Relaxed structures: BiSb6

In BiSb6, every Sb atom was replaced by P or As. Each began in the structure of BiSb6, and the atoms and the lattice relaxed within its symmetry.

BiP6 (C2/m), unstable to distortion according to a learned potential, relaxed in PBEsol (GPAW):
{"group": "C2/m", "cell": {"a": 10.718, "b": 3.486, "c": 8.475, "beta": 125.65}, "sites": [["Bi", "2a", 0, 0, 0], ["P", "4i", 0.0701, 0.5, 0.3126], ["P", "4i", 0.1318, 0, 0.5605], ["P", "4i", 0.1699, 0.5, 0.7684]]}
